PbSrHfTiO6 (F-43m)

PbSrHfTiO6 was derived from BaSrHfSnO6 (F-43m) by replacing Sn by Zr, then replacing Ba by Pb, then replacing Zr by Ti.

How was it computed?
PBEsol: plane-wave DFT (GPAW), gave the structure
MACE-MPA-0: machine-learned potential, relaxed for itself
LAK: meta-GGA DFT (VASP), at the PBEsol geometry
PBE: plane-wave DFT (Quantum ESPRESSO), relaxed for itself

Computing times, on virtual CPUs of a shared server
Method | k-points | One run
PBEsol (GPAW) | 7×7×7 | 2.8 min on 2 CPUs
PBE (Quantum ESPRESSO) | 7×7×7 | not given
LAK (VASP) | 7×7×7 | not given
MACE-MPA-0 | n/a | under 1 s on 1 CPU
One run is the wall time to compute the 10-atom cell from scratch, at fixed geometry with those k-points, plus any analysis of its bands, orbitals and charges, which differs between methods.

A machine-learned potential finds that this structure, once disturbed, distorts and gains at least 10 meV per atom. Spin-orbit coupling is left out of the properties listed below, though the crystal holds Pb.

Where are the atoms?
data_PbSrHfTiO6
_symmetry_space_group_name_H-M 'F-43m'
_symmetry_Int_Tables_number 216
_cell_length_a 8.026
_cell_length_b 8.026
_cell_length_c 8.026
_cell_angle_alpha 90
_cell_angle_beta 90
_cell_angle_gamma 90
loop_
_atom_site_label
_atom_site_fract_x
_atom_site_fract_y
_atom_site_fract_z
O1 0 0 0.2568
Sr1 0.25 0.25 0.75
Ti1 0 0 0.5
Pb1 0.25 0.25 0.25
Hf1 0 0 0

Hf has 6 O at 2.06 Å; Ti has 6 O at 1.95 Å.

What does the calculation predict?
Property | PBEsol | MACE-MPA-0 | LAK | PBE
Band gap (eV) | 2.59 | n/a | 3.28 | 2.57
Formation energy (eV/atom) | −2.869 | −2.996 | n/a | −2.821
Volume per atom (Å³) | 12.92 | 13.33 | n/a | 13.28

In PBEsol the gap is direct; the valence edge is mainly O p; the conduction edge is mainly Ti d.

What is known of its stability?
At 0 K, MACE-MPA-0 finds it unstable, with imaginary vibration at the zone centre (down to 122i cm⁻¹).